Computed properties of Pt2STe (P21/m)

The starting structure is that of PtTe (R-3m), with 1/2 of the Te replaced by S in one ordered arrangement.

Method
VASP relaxed the cell in PBEsol, with PBE PAW potentials (S, Te, Pt), a 450 eV cutoff, Gaussian smearing of 0.1 eV. A copy was also relaxed with the machine-learned potential PET-OMAD-S.

Computing times, on virtual CPUs of a shared server
Method | k-points | One run
PBEsol (VASP) | 6×10×6 | 5.7 min on 2 CPUs
PET-OMAD-S | n/a | under 1 s on 1 CPU
One run is the wall time to compute the 8-atom cell from scratch, at fixed geometry with those k-points, plus any analysis of its bands, orbitals and charges, which differs between methods.

The density of states is a broadened average over interpolated bands, and can be 20% or more from the value at the Fermi level itself. The formation energy's elemental references include the S8 molecule.

Structure
Monoclinic, P21/m (No. 11), with a = 6.556 Å, b = 3.754 Å, c = 6.784 Å, β = 103.5°
S 2e (0.306, 1/4, 0.259)
Te 2e (0.164, 1/4, 0.679)
Pt 2e (0.600, 1/4, 0.128), 2e (0.122, 3/4, 0.110)

Properties
Property | Method and value
Formation energy (eV/atom) | PBEsol gives −0.323, PET-OMAD-S gives −0.291
Volume per atom (Å³) | PBEsol gives 20.29, PET-OMAD-S gives 20.23
Bulk modulus (GPa) | PET-OMAD-S gives 74
Density of states at E_F (states/eV per atom) | PBEsol gives 0.46

It has no band gap in PBEsol.

Stability
At 0 K, PET-OMAD-S finds no imaginary vibration in a supercell of 64 atoms.